Relaxed structures: Ga4AlAs3Sb2

Films of Ga4AlAs3Sb2 with (11-20) faces were cut to different thicknesses. Each has the bulk's composition, and bare surfaces. Indices refer to the conventional cell of the ordered crystal (R3m). The in-plane lattice was held at the bulk's, and all atoms relaxed.

Ga4AlAs3Sb2 (R3m), relaxed in PBEsol (VASP):
{"group": "R3m", "cell": {"a": 4.146, "c": 50.712}, "sites": [["Al", "3a", 0, 0, 0.8051], ["As", "3a", 0, 0, 0.2503], ["As", "3a", 0, 0, 0.6469], ["As", "3a", 0, 0, 0.8535], ["Ga", "3a", 0, 0, 0.2019], ["Ga", "3a", 0, 0, 0.3999], ["Ga", "3a", 0, 0, 0.5984], ["Ga", "3a", 0, 0, 0.9951], ["Sb", "3a", 0, 0, 0.0473], ["Sb", "3a", 0, 0, 0.4516]]}

The (11-20) surface of Ga4AlAs3Sb2 (R3m), 4.1 Å film, relaxed in r2SCAN (VASP):
20
Lattice="17.1089 0.0009 0 -1.0083 7.1217 0 0 0 15.0729" pbc="T T F"
Sb 11.185 0.077 6.04
Sb 14.267 3.176 6.078
As 4.189 1.611 6.389
As 7.152 4.321 6.387
As 0.218 6.019 6.39
Ga 13.437 0.912 7.167
Ga 16.553 3.861 7.221
Ga 6.353 2.211 7.304
Al 9.293 5.024 7.304
Ga 2.386 6.62 7.294
Al 9.797 1.463 7.769
Ga 2.89 3.059 7.779
Ga 5.849 5.772 7.769
Ga 17.057 0.3 7.852
Ga 12.933 4.473 7.905
As 7.656 0.761 8.686
As 0.723 2.458 8.683
As 3.685 5.171 8.684
Sb 10.681 3.638 9.033
Sb 13.763 6.737 8.995

The (11-20) surface of Ga4AlAs3Sb2 (R3m), 4.1 Å film, relaxed in PBEsol (VASP):
20
Lattice="17.0727 -0.0001 0 -1.0066 7.1094 0 0 0 15.0729" pbc="T T F"
Sb 11.171 0.077 6.031
Sb 14.24 3.151 6.074
As 4.184 1.608 6.371
As 7.142 4.306 6.366
As 0.216 6.011 6.374
Ga 13.4 0.909 7.193
Ga 16.51 3.859 7.228
Ga 6.342 2.203 7.315
Al 9.267 5.033 7.326
Ga 2.379 6.613 7.302
Al 9.771 1.478 7.747
Ga 17.013 0.304 7.845
Ga 2.882 3.058 7.771
Ga 5.838 5.758 7.758
Ga 12.897 4.463 7.88
As 7.645 0.751 8.707
As 0.72 2.456 8.699
As 3.681 5.163 8.701
Sb 10.668 3.632 9.042
Sb 13.737 6.706 8.998

The (11-20) surface of Ga4AlAs3Sb2 (R3m), 6.2 Å film, relaxed in r2SCAN (VASP):
30
Lattice="17.1089 0.0009 0 -1.0083 7.1217 0 0 0 17.1458" pbc="T T F"
Sb 10.914 0.393 6.091
Sb 14.194 3.291 6.107
As 4.017 1.776 6.368
As 6.885 4.575 6.366
As 0.136 6.09 6.36
Ga 13.427 0.863 6.77
Al 9.207 5.086 6.84
Ga -0.444 3.779 6.92
Ga 6.314 2.277 6.965
Ga 2.429 6.601 6.966
As 7.58 0.877 8.573
Al 10.057 1.119 8.573
As 0.76 2.378 8.573
Ga 3.232 2.709 8.573
Sb 10.671 3.717 8.573
Ga 13.346 4.016 8.573
As 3.665 5.196 8.573
Ga 6.13 5.514 8.573
Sb 13.802 6.636 8.573
Ga -0.644 6.994 8.573
Ga 6.314 2.277 10.181
Ga -0.444 3.779 10.226
Ga 2.429 6.601 10.18
Al 9.207 5.086 10.306
Ga 13.427 0.863 10.376
As 4.017 1.776 10.778
As 6.885 4.575 10.779
As 0.136 6.09 10.786
Sb 14.194 3.291 11.039
Sb 10.914 0.393 11.055

The (11-20) surface of Ga4AlAs3Sb2 (R3m), 6.2 Å film, relaxed in PBEsol (VASP):
30
Lattice="17.0727 -0.0001 0 -1.0066 7.1094 0 0 0 17.1458" pbc="T T F"
Sb 10.897 0.402 6.09
Sb 14.165 3.283 6.108
As 0.122 6.083 6.35
As 3.996 1.784 6.36
As 6.858 4.58 6.361
Ga 13.401 0.862 6.795
Ga -0.446 3.772 6.937
Al 9.186 5.089 6.874
Ga 6.294 2.281 6.982
Ga 2.412 6.598 6.982
As 7.567 0.871 8.573
Al 10.05 1.091 8.573
As 0.763 2.361 8.573
Ga 3.233 2.697 8.573
Sb 10.668 3.693 8.573
Ga 13.34 3.98 8.573
As 3.654 5.185 8.573
Ga 6.121 5.499 8.573
Sb 13.787 6.604 8.573
Ga -0.626 6.965 8.573
Ga 6.294 2.281 10.164
Ga -0.446 3.772 10.209
Ga 2.412 6.598 10.164
Al 9.186 5.089 10.272
Ga 13.401 0.862 10.35
As 3.996 1.784 10.785
As 6.858 4.58 10.785
As 0.122 6.083 10.796
Sb 14.165 3.283 11.038
Sb 10.897 0.402 11.056

The (11-20) surface of Ga4AlAs3Sb2 (R3m), 8.3 Å film, relaxed in r2SCAN (VASP):
40
Lattice="17.1089 0.0009 0 -1.0083 7.1217 0 0 0 19.2186" pbc="T T F"
Sb 10.927 0.377 5.951
Sb 14.21 3.299 6.003
As 4.018 1.766 6.408
As 6.847 4.574 6.394
As 0.151 6.097 6.408
Ga 13.382 0.935 6.806
Al 9.149 5.157 6.904
Ga -0.506 3.82 7.029
Ga 6.279 2.302 7.102
Ga 2.404 6.634 7.128
Al 10.017 1.203 8.345
Ga 13.226 4.127 8.35
Ga 3.155 2.774 8.498
Ga 6.078 5.574 8.523
Ga -0.735 7.087 8.497
As 7.57 0.912 8.63
As 0.703 2.438 8.639
Sb 10.596 3.775 8.602
Sb 13.737 6.705 8.602
As 3.633 5.23 8.676
As 4.137 1.669 10.543
Sb 11.1 0.214 10.617
Sb 14.241 3.144 10.616
As 7.066 4.473 10.589
As 0.199 5.998 10.58
Ga 6.582 2.013 10.696
Ga -0.231 3.526 10.721
Ga 2.65 6.335 10.72
Ga 13.73 0.566 10.869
Al 9.512 4.763 10.874
Ga 2.908 3.073 12.091
Ga 5.775 5.863 12.117
Ga -0.002 0.259 12.19
Al 9.653 1.596 12.315
Ga 12.878 4.496 12.412
As 7.351 1.014 12.825
As 0.655 2.536 12.81
As 3.514 5.326 12.811
Sb 13.706 6.86 13.216
Sb 10.422 3.938 13.268

The (11-20) surface of Ga4AlAs3Sb2 (R3m), 8.3 Å film, relaxed in PBEsol (VASP):
40
Lattice="17.0727 -0.0001 0 -1.0066 7.1094 0 0 0 19.2186" pbc="T T F"
Sb 10.913 0.377 5.934
Sb 14.181 3.293 5.999
As 4.005 1.765 6.404
As 6.824 4.571 6.388
As 0.14 6.085 6.401
Ga 13.345 0.945 6.836
Al 9.123 5.17 6.952
Ga 6.261 2.306 7.134
Ga -0.516 3.817 7.057
Ga 2.391 6.624 7.147
Al 10.013 1.191 8.326
Ga 13.202 4.118 8.336
Ga 3.148 2.762 8.502
Ga 6.075 5.562 8.523
Ga -0.736 7.064 8.497
As 7.565 0.906 8.641
As 0.699 2.423 8.649
Sb 10.583 3.762 8.624
Sb 13.705 6.692 8.62
As 3.629 5.214 8.684
As 4.132 1.659 10.535
Sb 11.087 0.207 10.595
Sb 14.208 3.138 10.599
As 7.062 4.461 10.577
As 0.195 5.977 10.569
Ga 6.578 2.008 10.695
Ga -0.233 3.509 10.722
Ga 2.645 6.316 10.717
Ga 13.705 0.564 10.882
Al 9.51 4.746 10.893
Ga 2.894 3.07 12.072
Ga 5.757 5.86 12.084
Ga -0.013 0.262 12.162
Al 9.626 1.615 12.267
Ga 12.842 4.5 12.382
As 7.327 1.017 12.831
As 0.643 2.531 12.818
As 3.502 5.32 12.814
Sb 13.677 6.848 13.22
Sb 10.41 3.931 13.285
